Relaxed structures: PtMoS4

Hydrostatic pressure was applied to PtMoS4. The atoms and the lattice relaxed at each pressure.

PtMoS4 (P2/m), at 0.5 GPa, relaxed in rev-vdW-DF2 (VASP):
{"group": "P2/m", "cell": {"a": 5.192, "b": 3.399, "c": 6.234, "beta": 91.16}, "sites": [["Mo", "1a", 0, 0, 0], ["Pt", "1f", 0, 0.5, 0.5], ["S", "2m", 0.2504, 0, 0.3287], ["S", "2n", 0.2609, 0.5, 0.8288]]}

PtMoS4 (P2/m), at 1 GPa, relaxed in rev-vdW-DF2 (VASP):
{"group": "P2/m", "cell": {"a": 5.146, "b": 3.393, "c": 6.232, "beta": 91.18}, "sites": [["Mo", "1a", 0, 0, 0], ["Pt", "1f", 0, 0.5, 0.5], ["S", "2m", 0.2525, 0, 0.3285], ["S", "2n", 0.2632, 0.5, 0.8288]]}

PtMoS4 (P2/m), at 2 GPa, relaxed in rev-vdW-DF2 (VASP):
{"group": "P2/m", "cell": {"a": 5.073, "b": 3.382, "c": 6.225, "beta": 91.2}, "sites": [["Mo", "1a", 0, 0, 0], ["Pt", "1f", 0, 0.5, 0.5], ["S", "2m", 0.2561, 0, 0.3282], ["S", "2n", 0.2669, 0.5, 0.8288]]}
